Relaxed structures: MgCd3Te4

In MgCd3Te4, every Mg atom was replaced by Zn, Sn or Hg. Each began in the structure of MgCd3Te4, and the atoms and the lattice relaxed within its symmetry.

MgCd3Te4 (I-42m), relaxed in r2SCAN:
{"group": "I-42m", "cell": {"a": 6.534, "c": 13.067}, "sites": [["Cd", "2b", 0, 0, 0.5], ["Cd", "4d", 0, 0.5, 0.25], ["Mg", "2a", 0, 0, 0], ["Te", "8i", 0.2471, 0.2471, 0.8763]]}

ZnCd3Te4 (I-42m), relaxed in r2SCAN:
{"group": "I-42m", "cell": {"a": 6.448, "c": 12.871}, "sites": [["Cd", "2b", 0, 0, 0.5], ["Cd", "4d", 0, 0.5, 0.25], ["Te", "8i", 0.2377, 0.2377, 0.8802], ["Zn", "2a", 0, 0, 0]]}

HgCd3Te4 (I-42m), relaxed in r2SCAN:
{"group": "I-42m", "cell": {"a": 6.561, "c": 13.124}, "sites": [["Cd", "2b", 0, 0, 0.5], ["Cd", "4d", 0, 0.5, 0.25], ["Hg", "2a", 0, 0, 0], ["Te", "8i", 0.2493, 0.2493, 0.3746]]}

HgCd3Te4 (I-42m), relaxed in PBEsol:
{"group": "I-42m", "cell": {"a": 6.494, "c": 12.99}, "sites": [["Cd", "2b", 0, 0, 0.5], ["Cd", "4d", 0, 0.5, 0.25], ["Hg", "2a", 0, 0, 0], ["Te", "8i", 0.2494, 0.2494, 0.3747]]}
